Relaxed structures: CoPd

Films of CoPd with (10-10) faces were cut to different thicknesses. Each has the bulk's composition, and bare surfaces. Indices refer to the conventional cell of the ordered crystal (P-3m1). On the cubic axes of the simpler crystal in which Co and Pd aren't told apart, (10-10) is of the type {211}. The in-plane lattice was held at the bulk's, and all atoms relaxed.

CoPd (P-3m1), spin-polarized, relaxed in r2SCAN:
{"group": "P-3m1", "cell": {"a": 2.659, "c": 12.834}, "sites": [["Co", "1b", 0, 0, 0.5], ["Co", "2d", "1/3", "2/3", 0.6518], ["Pd", "1a", 0, 0, 0], ["Pd", "2d", "1/3", "2/3", 0.1845]]}

CoPd (P-3m1), spin-polarized, relaxed in PBEsol:
{"group": "P-3m1", "cell": {"a": 2.634, "c": 12.697}, "sites": [["Co", "1b", 0, 0, 0.5], ["Co", "2d", "1/3", "2/3", 0.6501], ["Pd", "1a", 0, 0, 0], ["Pd", "2d", "1/3", "2/3", 0.1846]]}

The (10-10) surface of CoPd (P-3m1), 4.6 Å film, spin-polarized, relaxed in r2SCAN:
12
Lattice="2.6586 0 0 0 12.8345 0 0 0 16.8015" pbc="T T F"
Pd 0 2.202 6.447
Co 0 8.112 7.16
Pd 1.329 12.795 7.21
Co 1.329 6.19 7.464
Co 0 4.214 7.754
Pd 0 10.528 7.869
Pd 1.329 2.307 8.933
Co 1.329 8.62 9.048
Co 0 6.644 9.337
Pd 0 0.04 9.591
Co 1.329 4.723 9.642
Pd 1.329 10.632 10.355

The (10-10) surface of CoPd (P-3m1), 4.6 Å film, spin-polarized, relaxed in PBEsol:
12
Lattice="2.6337 0 0 0 12.6973 0 0 0 16.8015" pbc="T T F"
Pd 0 2.004 6.229
Pd 1.317 12.583 7.199
Co 0 4.063 7.446
Co 1.317 6.062 7.461
Co 0 8.051 7.484
Pd 0 10.453 8.104
Pd 1.317 2.244 8.698
Co 1.317 4.646 9.318
Co 0 6.635 9.341
Co 1.317 8.634 9.356
Pd 0 0.115 9.602
Pd 1.317 10.693 10.572

The (10-10) surface of CoPd (P-3m1), 6.8 Å film, spin-polarized, relaxed in r2SCAN:
18
Lattice="2.6586 0 0 0 12.8345 0 0 0 19.0823" pbc="T T F"
Pd 0 2.155 6.298
Pd 1.329 12.664 7.135
Co 0 7.989 7.255
Co 1.329 6.109 7.605
Co 0 4.166 7.796
Pd 0 10.4 7.955
Pd 1.329 2.185 8.679
Co 1.329 8.446 9.204
Pd 0 0 9.541
Co 0 6.417 9.541
Co 1.329 4.388 9.878
Pd 1.329 10.649 10.404
Pd 0 2.435 11.128
Co 0 8.669 11.287
Co 1.329 6.726 11.477
Co 0 4.845 11.827
Pd 1.329 0.171 11.948
Pd 0 10.68 12.784

The (10-10) surface of CoPd (P-3m1), 6.8 Å film, spin-polarized, relaxed in PBEsol:
18
Lattice="2.6337 0 0 0 12.6973 0 0 0 19.0823" pbc="T T F"
Pd 0 2.384 6.51
Co 0 8.118 6.901
Pd 1.317 0.037 7.158
Co 1.317 6.256 7.535
Pd 0 10.42 7.796
Co 0 4.328 8.119
Pd 1.317 2.265 8.859
Co 1.317 8.305 8.854
Pd 0 0 9.541
Co 0 6.349 9.541
Co 1.317 4.393 10.228
Pd 1.317 10.432 10.223
Co 0 8.369 10.963
Pd 0 2.277 11.286
Co 1.317 6.441 11.548
Pd 1.317 12.661 11.924
Co 0 4.58 12.181
Pd 0 10.313 12.572

The (10-10) surface of CoPd (P-3m1), 9.1 Å film, spin-polarized, relaxed in r2SCAN:
24
Lattice="2.6586 0 0 0 12.8345 0 0 0 21.3632" pbc="T T F"
Pd 0 2.008 6.216
Pd 1.329 12.507 7.087
Co 0 7.874 7.376
Co 0 4.048 7.772
Co 1.329 5.997 7.756
Pd 0 10.27 8.009
Pd 1.329 2.052 8.559
Co 1.329 8.292 9.32
Pd 0 12.685 9.496
Co 0 6.304 9.691
Co 1.329 4.3 9.871
Pd 1.329 10.507 10.447
Pd 0 2.328 10.916
Co 0 8.534 11.493
Co 1.329 6.53 11.672
Pd 1.329 0.149 11.867
Co 0 4.543 12.043
Pd 0 10.782 12.804
Pd 1.329 2.565 13.354
Co 0 6.838 13.607
Co 1.329 8.787 13.591
Co 1.329 4.961 13.988
Pd 0 0.327 14.276
Pd 1.329 10.827 15.147

The (10-10) surface of CoPd (P-3m1), 9.1 Å film, spin-polarized, relaxed in PBEsol:
24
Lattice="2.6337 0 0 0 12.6973 0 0 0 21.3632" pbc="T T F"
Pd 0 2.39 6.474
Co 0 8.093 6.934
Pd 1.317 0.022 7.116
Co 1.317 6.25 7.628
Pd 0 10.401 7.806
Co 0 4.335 8.201
Pd 1.317 2.253 8.787
Co 1.317 8.296 8.889
Pd 0 12.666 9.501
Co 0 6.361 9.638
Pd 1.317 10.398 10.231
Co 1.317 4.383 10.27
Pd 0 2.299 11.132
Co 0 8.314 11.094
Co 1.317 6.337 11.726
Pd 1.317 0.031 11.862
Co 0 4.402 12.474
Pd 0 10.445 12.576
Co 1.317 8.362 13.162
Pd 1.317 2.297 13.557
Co 0 6.447 13.735
Pd 0 12.675 14.247
Co 1.317 4.604 14.429
Pd 1.317 10.307 14.889
